Relaxed structures: LiZnCl3

One point defect at a time was put into a sheet of LiZnCl3: Li vacancy; Cl vacancy (4-fold site); Cl vacancy (2-fold site). The perfect cell has 40 atoms. Its lattice was held, and the atoms relaxed.

A sheet of LiZnCl3, relaxed in r2SCAN:
40
Lattice="7.3464 6.1597 0 -7.3465 6.1596 0 0 0 20.5261" pbc="T T F"
Cl 0 2.066 6.443
Cl -3.673 8.226 6.443
Cl 0 8.226 6.443
Cl 3.673 8.226 6.443
Zn -1.837 2.881 7.545
Zn 1.837 2.881 7.545
Zn -1.837 9.04 7.545
Zn 1.837 9.041 7.545
Cl -5.51 5.1 7.684
Cl -1.837 5.1 7.684
Cl 1.837 5.1 7.684
Cl 5.51 5.1 7.684
Li 0 0.045 8.91
Li -3.673 6.204 8.91
Li 0 6.204 8.91
Li 3.673 6.204 8.91
Cl -1.837 1.777 9.557
Cl 1.837 1.777 9.557
Cl -1.837 7.936 9.557
Cl 1.837 7.936 9.557
Cl -3.673 4.856 10.969
Cl 0 4.856 10.969
Cl 3.673 4.856 10.969
Cl 0 11.016 10.969
Li -1.837 3.124 11.616
Li 1.837 3.124 11.616
Li -1.837 9.284 11.616
Li 1.837 9.284 11.616
Cl 0 2.02 12.842
Cl -3.673 8.18 12.842
Cl 0 8.18 12.842
Cl 3.673 8.18 12.842
Zn -3.673 5.961 12.981
Zn 0 5.961 12.981
Zn 3.673 5.961 12.981
Zn 0 12.12 12.981
Cl -5.51 5.146 14.083
Cl -1.837 5.146 14.083
Cl 1.837 5.146 14.083
Cl 5.51 5.146 14.083

A sheet of LiZnCl3, relaxed in PBEsol:
40
Lattice="7.2951 6.1006 0 -7.2952 6.1005 0 0 0 20.5261" pbc="T T F"
Cl 0 2.018 6.494
Cl -3.648 8.118 6.494
Cl 0 8.118 6.494
Cl 3.648 8.118 6.494
Zn -1.824 2.854 7.586
Zn 1.824 2.854 7.586
Zn -1.824 8.954 7.586
Zn 1.824 8.954 7.586
Cl -5.471 5.063 7.686
Cl -1.824 5.063 7.686
Cl 1.824 5.063 7.686
Cl 5.471 5.063 7.686
Li 0 0.069 8.9
Li -3.648 6.169 8.9
Li 0 6.169 8.9
Li 3.648 6.169 8.9
Cl -1.824 1.75 9.584
Cl 1.824 1.751 9.584
Cl -1.824 7.851 9.584
Cl 1.824 7.851 9.584
Cl -3.648 4.801 10.942
Cl 0 4.801 10.942
Cl 3.648 4.801 10.942
Cl 0 10.901 10.942
Li -1.824 3.119 11.626
Li 1.824 3.119 11.626
Li -1.824 9.22 11.626
Li 1.824 9.22 11.626
Cl 0 2.013 12.841
Cl -3.648 8.114 12.841
Cl 0 8.114 12.841
Cl 3.648 8.114 12.841
Zn -3.648 5.904 12.94
Zn 0 5.904 12.94
Zn 3.648 5.904 12.94
Zn 0 12.005 12.94
Cl -5.471 5.068 14.032
Cl -1.824 5.068 14.032
Cl 1.824 5.068 14.032
Cl 5.471 5.068 14.032

A sheet of LiZnCl3, relaxed in r2SCAN+rVV10:
40
Lattice="7.3105 6.0939 0 -7.3106 6.0938 0 0 0 20.5261" pbc="T T F"
Cl 0 1.992 6.52
Cl -3.655 8.086 6.52
Cl 0 8.086 6.52
Cl 3.655 8.086 6.52
Zn -1.828 2.847 7.605
Zn 1.828 2.847 7.605
Zn -1.828 8.941 7.605
Zn 1.828 8.941 7.605
Cl -5.483 5.062 7.666
Cl -1.828 5.062 7.666
Cl 1.828 5.062 7.666
Cl 5.483 5.062 7.666
Li 0 0.083 8.881
Li -3.655 6.176 8.881
Li 0 6.176 8.881
Li 3.655 6.176 8.881
Cl -1.828 1.757 9.615
Cl 1.828 1.757 9.615
Cl -1.828 7.851 9.615
Cl 1.828 7.851 9.615
Cl -3.655 4.804 10.911
Cl 0 4.804 10.911
Cl 3.655 4.804 10.911
Cl 0 10.898 10.911
Li -1.828 3.129 11.645
Li 1.828 3.13 11.645
Li -1.828 9.223 11.645
Li 1.828 9.223 11.645
Cl 0 2.015 12.86
Zn -3.655 5.894 12.921
Zn 0 5.894 12.921
Zn 3.655 5.894 12.921
Cl -3.655 8.109 12.86
Cl 0 8.109 12.86
Cl 3.655 8.109 12.86
Zn 0 11.988 12.921
Cl -5.483 5.039 14.006
Cl -1.828 5.039 14.006
Cl 1.828 5.039 14.006
Cl 5.483 5.039 14.006

A neutral Li vacancy in a sheet of LiZnCl3, 40-atom cell, spin-polarized, relaxed in r2SCAN:
39
Lattice="7.3464 6.1597 0 -7.3465 6.1596 0 0 0 20.5261" pbc="T T F"
Cl 0.005 2.089 6.428
Cl -3.679 8.249 6.428
Cl -0.003 8.191 6.464
Cl 3.676 8.191 6.464
Zn -1.828 2.884 7.534
Zn -1.845 9.044 7.534
Zn 1.837 2.857 7.604
Cl -5.51 5.07 7.635
Zn 1.837 9.013 7.557
Cl -1.858 5.101 7.676
Cl 1.837 5.088 7.691
Cl 5.532 5.101 7.676
Li 0.057 0.085 8.909
Li -3.73 6.245 8.909
Li -0.007 6.208 8.919
Li 3.68 6.208 8.919
Cl -1.817 1.782 9.548
Cl -1.856 7.942 9.548
Cl 1.837 1.731 9.555
Cl 1.837 7.942 9.584
Cl -3.667 4.859 10.951
Cl -0.048 4.897 10.957
Cl 3.721 4.897 10.957
Cl -0.006 11.019 10.951
Li -1.714 3.141 11.558
Li -1.96 9.301 11.558
Li 1.837 9.303 11.653
Cl -0.083 8.184 12.827
Cl 3.756 8.184 12.827
Cl 0.068 1.983 12.92
Cl -3.742 8.143 12.92
Zn -3.671 5.928 12.978
Zn 0.017 5.95 12.96
Zn 3.657 5.95 12.96
Zn -0.003 12.088 12.978
Cl -5.51 5.04 14.035
Cl -1.832 5.142 14.085
Cl 5.505 5.142 14.085
Cl 1.837 5.305 14.164

A neutral Li vacancy in a sheet of LiZnCl3, 40-atom cell, spin-polarized, relaxed in PBEsol:
39
Lattice="7.2951 6.1006 0 -7.2952 6.1005 0 0 0 20.5261" pbc="T T F"
Cl 0.004 2.05 6.469
Cl -0.003 8.091 6.509
Cl 3.651 8.091 6.509
Cl -3.652 8.15 6.469
Zn 1.824 2.834 7.633
Zn -1.815 2.86 7.572
Cl -5.471 5.04 7.64
Zn 1.824 8.932 7.593
Zn -1.832 8.96 7.572
Cl -1.844 5.068 7.683
Cl 1.824 5.055 7.694
Cl 5.492 5.068 7.683
Li 0.05 0.101 8.904
Li -3.698 6.201 8.904
Li -0.005 6.174 8.914
Li 3.652 6.174 8.914
Cl 1.824 1.711 9.575
Cl -1.804 1.758 9.571
Cl -1.844 7.859 9.571
Cl 1.824 7.864 9.606
Cl -3.633 4.799 10.928
Cl -0.04 4.845 10.934
Cl 3.688 4.845 10.934
Cl -0.015 10.9 10.928
Li -1.707 3.122 11.578
Li -1.941 9.223 11.578
Li 1.824 9.241 11.669
Cl -0.08 8.115 12.824
Cl 3.727 8.115 12.824
Cl 0.067 1.973 12.899
Zn -3.639 5.876 12.941
Zn 0.018 5.89 12.927
Zn 3.629 5.89 12.927
Cl -3.715 8.074 12.899
Zn -0.009 11.976 12.941
Cl -5.471 4.959 13.974
Cl -1.816 5.056 14.037
Cl 5.463 5.056 14.037
Cl 1.824 5.245 14.137

A neutral Li vacancy in a sheet of LiZnCl3, 40-atom cell, spin-polarized, relaxed in r2SCAN+rVV10:
39
Lattice="7.3105 6.0939 0 -7.3106 6.0938 0 0 0 20.5261" pbc="T T F"
Cl 0.009 2.006 6.523
Cl -3.665 8.1 6.523
Cl -0.003 8.058 6.544
Cl 3.658 8.058 6.544
Zn -1.819 2.85 7.6
Cl -5.483 5.04 7.626
Zn -1.836 8.944 7.6
Zn 1.828 8.923 7.617
Zn 1.828 2.832 7.681
Cl -1.848 5.062 7.667
Cl 1.828 5.054 7.668
Cl 5.503 5.062 7.667
Li 0.056 0.12 8.874
Li -3.711 6.214 8.874
Li -0.004 6.174 8.883
Li 3.659 6.174 8.883
Cl 1.828 1.729 9.639
Cl -1.807 1.759 9.612
Cl -1.848 7.853 9.612
Cl 1.828 7.859 9.64
Cl -3.645 4.806 10.895
Cl -0.025 4.836 10.897
Cl 3.68 4.836 10.897
Cl -0.011 10.9 10.895
Li -1.712 3.152 11.582
Li -1.944 9.246 11.582
Li 1.828 9.236 11.679
Cl -0.092 8.109 12.837
Cl 3.748 8.109 12.837
Cl 0.107 1.983 12.916
Zn -3.654 5.868 12.915
Zn 0.028 5.879 12.895
Zn 3.627 5.879 12.895
Cl -3.763 8.077 12.916
Zn -0.002 11.961 12.915
Cl -5.483 4.941 13.959
Cl -1.822 5.042 14.001
Cl 5.477 5.042 14.001
Cl 1.828 5.213 14.112

A neutral Cl vacancy (4-fold site) in a sheet of LiZnCl3, 40-atom cell, spin-polarized, relaxed in r2SCAN:
39
Lattice="7.3464 6.1597 0 -7.3465 6.1596 0 0 0 20.5261" pbc="T T F"
Cl 0.004 8.205 6.487
Cl 3.669 8.205 6.487
Cl 0.064 1.867 6.719
Cl -3.737 8.026 6.719
Zn -1.808 2.812 7.578
Cl -1.755 5.035 7.602
Cl 5.428 5.035 7.602
Zn -1.866 8.971 7.578
Zn 1.837 9.038 7.583
Cl 1.837 5.007 7.684
Cl -5.51 5.103 7.75
Zn 1.837 2.748 8.149
Li -3.529 6.203 8.647
Li 7.202 6.203 8.647
Li 0.068 6.174 8.824
Li 3.605 6.175 8.824
Cl -1.869 1.732 9.611
Cl -1.804 7.892 9.611
Cl 1.837 7.923 9.585
Cl -3.674 4.909 10.889
Cl -0.008 4.884 10.937
Cl 3.681 4.884 10.937
Cl 0.001 11.068 10.889
Li -1.856 3.166 11.579
Li -1.818 9.325 11.579
Li 1.837 9.351 11.569
Li 1.837 3.376 11.893
Cl 0 2.053 12.792
Cl -3.673 8.213 12.792
Zn -3.677 5.989 12.901
Zn -0.028 6.035 12.917
Zn 3.701 6.035 12.917
Cl 0.01 8.248 12.852
Cl 3.663 8.248 12.852
Zn 0.004 12.148 12.901
Cl 1.837 5.145 13.964
Cl -5.51 5.179 14.013
Cl -1.843 5.2 14.033
Cl 5.516 5.2 14.033

A neutral Cl vacancy (4-fold site) in a sheet of LiZnCl3, 40-atom cell, spin-polarized, relaxed in PBEsol:
39
Lattice="7.2951 6.1006 0 -7.2952 6.1005 0 0 0 20.5261" pbc="T T F"
Cl 0.006 8.102 6.544
Cl 3.641 8.102 6.544
Cl 0.057 1.836 6.75
Cl -3.705 7.936 6.75
Zn -1.796 2.792 7.623
Cl -1.747 5.003 7.605
Cl 5.394 5.003 7.605
Zn -1.852 8.892 7.623
Zn 1.824 8.956 7.633
Cl 1.824 4.981 7.68
Cl -5.471 5.07 7.765
Zn 1.824 2.738 8.145
Li -3.507 6.161 8.673
Li 7.155 6.161 8.673
Li 0.063 6.147 8.813
Li 3.584 6.147 8.813
Cl -1.851 1.707 9.638
Cl -1.797 7.808 9.638
Cl 1.824 7.84 9.619
Cl -0.005 4.822 10.905
Cl 3.653 4.822 10.905
Cl -3.649 4.85 10.869
Cl 0.001 10.951 10.869
Li -1.843 3.155 11.591
Li -1.805 9.256 11.591
Li 1.824 9.279 11.589
Li 1.824 3.343 11.855
Cl 0.002 2.044 12.789
Cl -3.649 8.144 12.789
Zn -3.651 5.932 12.868
Zn -0.025 5.969 12.873
Zn 3.672 5.969 12.873
Cl 0.008 8.174 12.85
Cl 3.639 8.174 12.85
Zn 0.003 12.032 12.868
Cl 1.824 5.071 13.92
Cl -5.471 5.097 13.966
Cl -1.828 5.116 13.982
Cl 5.476 5.116 13.982

A neutral Cl vacancy (4-fold site) in a sheet of LiZnCl3, 40-atom cell, spin-polarized, relaxed in r2SCAN+rVV10:
39
Lattice="7.3105 6.0939 0 -7.3106 6.0938 0 0 0 20.5261" pbc="T T F"
Cl 0.002 8.069 6.57
Cl 3.653 8.069 6.57
Cl 0.075 1.853 6.782
Cl -3.73 7.947 6.782
Zn -1.797 2.792 7.642
Cl -1.763 5.007 7.594
Cl 5.418 5.007 7.594
Zn -1.858 8.886 7.642
Zn 1.828 8.938 7.65
Cl 1.828 4.977 7.664
Cl -5.483 5.062 7.745
Zn 1.828 2.749 8.214
Li -3.521 6.157 8.673
Li 7.176 6.157 8.673
Li 0.061 6.154 8.787
Li 3.594 6.154 8.787
Cl 1.828 7.834 9.649
Cl -1.855 1.717 9.668
Cl -1.801 7.811 9.668
Cl -3.662 4.849 10.845
Cl 0.006 10.943 10.845
Cl -0.009 4.826 10.872
Cl 3.664 4.826 10.872
Li -1.846 3.163 11.613
Li -1.809 9.257 11.613
Li 1.828 9.27 11.61
Li 1.828 3.311 11.781
Cl 0.011 2.041 12.791
Cl -3.667 8.135 12.791
Zn -3.658 5.919 12.857
Zn -0.019 5.956 12.856
Zn 3.674 5.956 12.856
Cl 0.006 8.165 12.869
Cl 3.65 8.165 12.869
Zn 0.003 12.013 12.857
Cl 1.828 5.053 13.905
Cl -5.483 5.075 13.955
Cl -1.83 5.087 13.958
Cl 5.485 5.087 13.958

A neutral Cl vacancy (2-fold site) in a sheet of LiZnCl3, 40-atom cell, spin-polarized, relaxed in r2SCAN:
39
Lattice="7.3464 6.1597 0 -7.3465 6.1596 0 0 0 20.5261" pbc="T T F"
Cl 3.673 8.273 6.471
Cl 0.216 2.126 6.553
Cl -0.216 8.286 6.553
Zn -1.744 2.887 7.511
Zn 1.744 9.046 7.511
Zn 2.191 2.915 7.643
Cl 1.879 5.135 7.644
Cl 5.467 5.135 7.644
Zn -2.191 9.074 7.643
Cl -5.501 5.112 7.653
Cl -1.846 5.112 7.653
Li 0.014 0.08 8.849
Li -0.014 6.24 8.849
Li 3.673 6.281 8.867
Li -3.673 6.096 9.006
Cl -1.807 1.791 9.535
Cl 1.807 7.951 9.535
Cl 1.909 1.734 9.602
Cl -1.909 7.894 9.602
Cl 3.673 4.847 10.928
Cl -0.004 4.854 10.933
Cl 0.004 11.013 10.933
Cl -3.673 4.815 11.011
Li -1.827 3.106 11.607
Li 1.85 3.126 11.639
Li -1.85 9.286 11.639
Li 1.826 9.266 11.607
Cl 0.001 2.009 12.833
Cl -0.001 8.168 12.833
Cl 3.673 8.152 12.827
Zn -0.003 5.947 12.946
Zn 3.673 5.936 12.946
Cl -3.673 8.176 12.886
Zn 0.003 12.107 12.946
Zn -3.673 5.957 13.009
Cl 1.834 5.113 14.039
Cl 5.512 5.113 14.039
Cl -5.523 5.137 14.082
Cl -1.824 5.137 14.082

A neutral Cl vacancy (2-fold site) in a sheet of LiZnCl3, 40-atom cell, spin-polarized, relaxed in PBEsol:
39
Lattice="7.2951 6.1006 0 -7.2952 6.1005 0 0 0 20.5261" pbc="T T F"
Cl 3.648 8.162 6.527
Cl 0.216 2.072 6.62
Cl -0.216 8.173 6.62
Zn -1.734 2.859 7.557
Cl 1.869 5.101 7.635
Cl 5.426 5.101 7.635
Zn 1.734 8.959 7.557
Zn 2.174 2.892 7.702
Cl -5.459 5.075 7.652
Cl -1.836 5.075 7.652
Zn -2.174 8.993 7.702
Li 0.017 0.112 8.829
Li -0.017 6.212 8.829
Li 3.648 6.247 8.85
Li -3.648 6.048 9.002
Cl 1.902 1.701 9.639
Cl -1.795 1.763 9.566
Cl -1.902 7.801 9.639
Cl 1.795 7.864 9.566
Cl -0.004 4.798 10.901
Cl 3.648 4.791 10.896
Cl 0.004 10.898 10.901
Cl -3.648 4.756 10.988
Li -1.812 3.099 11.62
Li 1.811 9.2 11.62
Li 1.838 3.125 11.655
Li -1.838 9.226 11.655
Cl 0.002 2.001 12.833
Cl -0.002 8.102 12.833
Cl 3.648 8.086 12.828
Zn -0.004 5.89 12.9
Zn 3.648 5.879 12.9
Cl -3.648 8.111 12.889
Zn 0.004 11.99 12.9
Zn -3.648 5.901 12.97
Cl 1.821 5.031 13.981
Cl 5.474 5.031 13.981
Cl -5.485 5.058 14.029
Cl -1.81 5.058 14.029

A neutral Cl vacancy (2-fold site) in a sheet of LiZnCl3, 40-atom cell, spin-polarized, relaxed in r2SCAN+rVV10:
39
Lattice="7.3105 6.0939 0 -7.3106 6.0938 0 0 0 20.5261" pbc="T T F"
Cl 3.655 8.137 6.543
Cl 0.213 2.057 6.628
Cl -0.213 8.151 6.628
Zn -1.737 2.854 7.571
Cl -5.465 5.076 7.644
Cl -1.846 5.076 7.644
Cl 1.864 5.091 7.628
Cl 5.447 5.091 7.628
Zn 1.737 8.948 7.571
Zn 2.187 2.879 7.699
Zn -2.187 8.973 7.699
Li 0.018 0.118 8.822
Li -0.018 6.211 8.822
Li 3.655 6.248 8.835
Li -3.655 6.056 8.999
Cl -1.801 1.768 9.592
Cl 1.801 7.862 9.592
Cl 1.899 1.713 9.658
Cl -1.899 7.807 9.658
Cl -0.004 4.799 10.877
Cl 3.655 4.797 10.873
Cl 0.004 10.893 10.877
Cl -3.655 4.754 10.963
Li -1.817 3.104 11.637
Li 1.817 9.198 11.637
Li 1.84 3.131 11.665
Li -1.84 9.225 11.665
Cl 0.002 2.002 12.848
Cl -0.002 8.096 12.848
Zn -0.004 5.879 12.888
Zn 3.655 5.871 12.891
Cl -3.655 8.102 12.899
Cl 3.655 8.082 12.85
Zn 0.004 11.973 12.888
Zn -3.655 5.889 12.958
Cl -5.497 5.031 14.013
Cl -1.814 5.031 14.013
Cl 1.825 5.009 13.967
Cl 5.485 5.009 13.967
